Tetragonal CrAu2Ni from first principles

This crystal was built from CrPt2Ni (I-4m2) by replacing Pt by Au.

How was it computed?
Structure relaxed by PBEsol in the program VASP. Also run on that structure: TASK (VASP). Relaxed separately: the machine-learned potential SevenNet-l3i5 and r2SCAN (VASP).

Computing times, on virtual CPUs of a shared Intel Xeon server
Method | k-points | One run
PBEsol (VASP) | 11×11×5 | not given
TASK (VASP) | 11×11×5 | not given
r2SCAN (VASP) | 11×11×5 | not given
SevenNet-l3i5 | n/a | 2 s on 1 CPU
PBEsol+DMFT (w2dynamics) | 16×16×16 | 13 min on 8 CPUs
One run is the wall time to compute the 8-atom cell from scratch, at fixed geometry with those k-points, plus any analysis of its bands, orbitals and charges, which differs between methods. DMFT's k-points and times are for primitive cells, which can have fewer atoms, and one run covers its bands and all the iterations of its loop.

TASK is a meta-GGA for band gaps, whose exchange depends strongly on the kinetic energy density, with LDA correlation. The density of states is a broadened average over interpolated bands, and can be 20% or more from the value at the Fermi level itself. Bulk CrAu2Ni was computed with one antiparallel order, which can lower its symmetry. At its relaxed geometry under PBEsol, the parallel order ends about 135 meV per magnetic atom higher, and no other order was tried.

Where are the atoms?
data_CrAu2Ni
_symmetry_space_group_name_H-M 'I-4m2'
_symmetry_Int_Tables_number 119
_cell_length_a 3.825
_cell_length_b 3.825
_cell_length_c 7.897
_cell_angle_alpha 90
_cell_angle_beta 90
_cell_angle_gamma 90
loop_
_atom_site_label
_atom_site_fract_x
_atom_site_fract_y
_atom_site_fract_z
Cr1 0 0 0
Ni1 0 0.5 0.25
Au1 0 0 0.5
Au2 0.5 0 0.25

What is known of its stability?
At 0 K, SevenNet-l3i5 finds it unstable against strain. In PBEsol it is unstable against its elements.

What does the calculation predict?
Property | Method and value
Formation energy (eV/atom) | PBEsol gives 0.093, SevenNet-l3i5 gives 0.111, r2SCAN gives −0.005
Spin moment per atom (μB) | PBEsol gives 0.00, TASK gives 0.06, r2SCAN gives 0.01
Volume per atom (Å³) | PBEsol gives 14.44, SevenNet-l3i5 gives 15.56, r2SCAN gives 15.02
Density of states within 0.4 eV of E_F (states/eV per atom) | PBEsol gives 0.90, TASK gives 0.77, r2SCAN gives 0.87

It has no band gap in PBEsol, and the states at the Fermi level are mainly Cr d and Ni d. Dynamical mean-field theory (PBEsol+DMFT in w2dynamics; U = 4.5 eV and J = 0.7 eV on Cr d; U = 8.5 eV and J = 0.93 eV on Ni d) describes the paramagnet at 600 K. Such results depend on U and J. The paramagnet is a bad metal, in which d electrons of Cr scatter too strongly to form quasiparticles, so it has no mass enhancement. It has unscreened d moments of up to 4.1 μB.